Sn3Se2Te (P2/m)

Sn3Se2Te was derived from Ge3Se2Te (P2/m; itself made from GeSe by substitution) by replacing Ge by Sn.

r2SCAN: meta-GGA DFT (VASP), gave the structure
PBEsol: plane-wave DFT (VASP), relaxed for itself
PET-OMAD-S: machine-learned potential, relaxed for itself

Computing times, on virtual CPUs of a shared AMD EPYC server
Method | k-points | One run
r2SCAN (VASP) | 5×9×4 | not given
r2SCAN (GPAW) | 5×9×4 | 6.7 min on 8 CPUs
PBEsol (VASP) | 5×9×4 | not given
LAK (VASP) | 5×9×4 | not given
Hartree-Fock (VASP) | 3×5×2 | not given
PET-OMAD-S | n/a | under 1 s on 1 CPU
One run is the wall time to compute the 12-atom cell from scratch, at fixed geometry with those k-points, plus any analysis of its bands, orbitals and charges, which differs between methods.

A machine-learned potential finds that this structure, once disturbed, distorts and gains at least 6 meV per atom.

The crystal is monoclinic (P2/m). Its primitive cell in JSON:
{"lattice_angstrom": [[7.5181, 0.0, -0.0049], [0.0, 4.3443, 0.0], [-0.007, 0.0, 10.6407]], "species": ["Sn", "Sn", "Sn", "Sn", "Sn", "Sn", "Se", "Se", "Se", "Se", "Te", "Te"], "fractional": [[0.6584, 0.0, 0.6566], [0.0, 0.0, 0.0], [0.3416, 0.0, 0.3434], [0.1751, 0.5, 0.6623], [0.5, 0.5, 0.0], [0.8249, 0.5, 0.3377], [0.3333, 0.0, 0.8333], [0.6667, 0.0, 0.1667], [0.0, 0.0, 0.5], [0.5, 0.5, 0.5], [0.8332, 0.5, 0.826], [0.1668, 0.5, 0.174]]}

Method | Formation energy (eV/atom) | Volume per atom (Å³) | Bulk modulus (GPa)
r2SCAN | −0.340 | 28.96 | n/a
PBEsol | −0.376 | 27.94 | n/a
PET-OMAD-S | −0.378 | 27.95 | 50

It has no band gap in r2SCAN. Hartree-Fock typically makes a semiconductor's gap 5.9 eV too wide. Hartree-Fock in the program VASP disagrees on the band gap, giving 3.32 eV.

At 0 K, PET-OMAD-S finds it unstable, with imaginary vibration at the zone centre (down to 44i cm⁻¹).